Relaxed structures: TiPtNi2Al4

In TiPtNi2Al4, every Ti atom was replaced by Nb, Hf, Ta or W. Each began in the structure of TiPtNi2Al4, and the atoms and the lattice relaxed within its symmetry.

TiPtNi2Al4 (R3m), unstable to distortion according to a learned potential, relaxed in PBEsol:
{"group": "R3m", "cell": {"a": 4.163, "c": 21.65}, "sites": [["Al", "3a", 0, 0, 0.1315], ["Al", "3a", 0, 0, 0.3557], ["Al", "3a", 0, 0, 0.6226], ["Al", "3a", 0, 0, 0.8843], ["Ni", "3a", 0, 0, 0.0137], ["Ni", "3a", 0, 0, 0.2428], ["Pt", "3a", 0, 0, 0.5023], ["Ti", "3a", 0, 0, 0.7472]]}

TiPtNi2Al4 (R3m), unstable to distortion according to a learned potential, relaxed in HSE06:
{"group": "R3m", "cell": {"a": 4.161, "c": 21.851}, "sites": [["Al", "3a", 0, 0, 0.1161], ["Al", "3a", 0, 0, 0.3778], ["Al", "3a", 0, 0, 0.6458], ["Al", "3a", 0, 0, 0.8679], ["Ni", "3a", 0, 0, 0.7582], ["Ni", "3a", 0, 0, 0.9841], ["Pt", "3a", 0, 0, 0.4973], ["Ti", "3a", 0, 0, 0.2529]]}

NbPtNi2Al4 (R3m), unstable to distortion according to a learned potential, relaxed in PBEsol:
{"group": "R3m", "cell": {"a": 4.136, "c": 22.191}, "sites": [["Al", "3a", 0, 0, 0.1358], ["Al", "3a", 0, 0, 0.3554], ["Al", "3a", 0, 0, 0.6231], ["Al", "3a", 0, 0, 0.8843], ["Nb", "3a", 0, 0, 0.7478], ["Ni", "3a", 0, 0, 0.0009], ["Ni", "3a", 0, 0, 0.2465], ["Pt", "3a", 0, 0, 0.5062]]}

NbPtNi2Al4 (R3m), unstable to distortion according to a learned potential, relaxed in HSE06:
{"group": "R3m", "cell": {"a": 4.126, "c": 22.434}, "sites": [["Al", "3a", 0, 0, 0.1154], ["Al", "3a", 0, 0, 0.3768], ["Al", "3a", 0, 0, 0.6453], ["Al", "3a", 0, 0, 0.8631], ["Nb", "3a", 0, 0, 0.2521], ["Ni", "3a", 0, 0, 0.0006], ["Ni", "3a", 0, 0, 0.7537], ["Pt", "3a", 0, 0, 0.493]]}

HfPtNi2Al4 (R3m), relaxed in PBEsol:
{"group": "R3m", "cell": {"a": 4.146, "c": 23.372}, "sites": [["Al", "3a", 0, 0, 0.1377], ["Al", "3a", 0, 0, 0.3427], ["Al", "3a", 0, 0, 0.6194], ["Al", "3a", 0, 0, 0.8828], ["Hf", "3a", 0, 0, 0.7441], ["Ni", "3a", 0, 0, 0.0261], ["Ni", "3a", 0, 0, 0.2401], ["Pt", "3a", 0, 0, 0.5071]]}

HfPtNi2Al4 (R3m), relaxed in HSE06:
{"group": "R3m", "cell": {"a": 4.149, "c": 23.56}, "sites": [["Al", "3a", 0, 0, 0.1386], ["Al", "3a", 0, 0, 0.342], ["Al", "3a", 0, 0, 0.6193], ["Al", "3a", 0, 0, 0.8824], ["Hf", "3a", 0, 0, 0.7441], ["Ni", "3a", 0, 0, 0.0262], ["Ni", "3a", 0, 0, 0.2399], ["Pt", "3a", 0, 0, 0.5076]]}

TaPtNi2Al4 (R3m), relaxed in PBEsol:
{"group": "R3m", "cell": {"a": 4.124, "c": 23.083}, "sites": [["Al", "3a", 0, 0, 0.136], ["Al", "3a", 0, 0, 0.3444], ["Al", "3a", 0, 0, 0.6193], ["Al", "3a", 0, 0, 0.8796], ["Ni", "3a", 0, 0, 0.0325], ["Ni", "3a", 0, 0, 0.2397], ["Pt", "3a", 0, 0, 0.5059], ["Ta", "3a", 0, 0, 0.7428]]}

TaPtNi2Al4 (R3m), relaxed in HSE06:
{"group": "R3m", "cell": {"a": 4.131, "c": 23.11}, "sites": [["Al", "3a", 0, 0, 0.136], ["Al", "3a", 0, 0, 0.3447], ["Al", "3a", 0, 0, 0.6192], ["Al", "3a", 0, 0, 0.8786], ["Ni", "3a", 0, 0, 0.0326], ["Ni", "3a", 0, 0, 0.2394], ["Pt", "3a", 0, 0, 0.5062], ["Ta", "3a", 0, 0, 0.7432]]}

WPtNi2Al4 (R3m), relaxed in PBEsol:
{"group": "R3m", "cell": {"a": 4.193, "c": 20.877}, "sites": [["Al", "3a", 0, 0, 0.1274], ["Al", "3a", 0, 0, 0.3647], ["Al", "3a", 0, 0, 0.625], ["Al", "3a", 0, 0, 0.8814], ["Ni", "3a", 0, 0, 0.0027], ["Ni", "3a", 0, 0, 0.247], ["Pt", "3a", 0, 0, 0.5027], ["W", "3a", 0, 0, 0.7491]]}

WPtNi2Al4 (R3m), relaxed in HSE06:
{"group": "R3m", "cell": {"a": 4.196, "c": 20.916}, "sites": [["Al", "3a", 0, 0, 0.1276], ["Al", "3a", 0, 0, 0.3647], ["Al", "3a", 0, 0, 0.6252], ["Al", "3a", 0, 0, 0.8808], ["Ni", "3a", 0, 0, 0.0028], ["Ni", "3a", 0, 0, 0.2465], ["Pt", "3a", 0, 0, 0.5035], ["W", "3a", 0, 0, 0.749]]}

HfPtNi2Al4 (R3m), held on the lattice of TiPtNi2Al4, relaxed in r2SCAN:
{"group": "R3m", "cell": {"a": 4.167, "c": 21.762}, "sites": [["Al", "3a", 0, 0, 0.1361], ["Al", "3a", 0, 0, 0.3481], ["Al", "3a", 0, 0, 0.6203], ["Al", "3a", 0, 0, 0.8871], ["Hf", "3a", 0, 0, 0.7471], ["Ni", "3a", 0, 0, 0.0162], ["Ni", "3a", 0, 0, 0.2415], ["Pt", "3a", 0, 0, 0.5037]]}

HfPtNi2Al4 (R3m), held on the lattice of TiPtNi2Al4, relaxed in PBEsol:
{"group": "R3m", "cell": {"a": 4.163, "c": 21.65}, "sites": [["Al", "3a", 0, 0, 0.1132], ["Al", "3a", 0, 0, 0.3795], ["Al", "3a", 0, 0, 0.6508], ["Al", "3a", 0, 0, 0.8647], ["Hf", "3a", 0, 0, 0.2529], ["Ni", "3a", 0, 0, 0.7584], ["Ni", "3a", 0, 0, 0.9842], ["Pt", "3a", 0, 0, 0.4964]]}

HfPtNi2Al4 (R3m), held on the lattice of TiPtNi2Al4, relaxed in HSE06:
{"group": "R3m", "cell": {"a": 4.162, "c": 21.84}, "sites": [["Al", "3a", 0, 0, 0.1136], ["Al", "3a", 0, 0, 0.3797], ["Al", "3a", 0, 0, 0.6523], ["Al", "3a", 0, 0, 0.8637], ["Hf", "3a", 0, 0, 0.253], ["Ni", "3a", 0, 0, 0.7589], ["Ni", "3a", 0, 0, 0.9831], ["Pt", "3a", 0, 0, 0.4958]]}
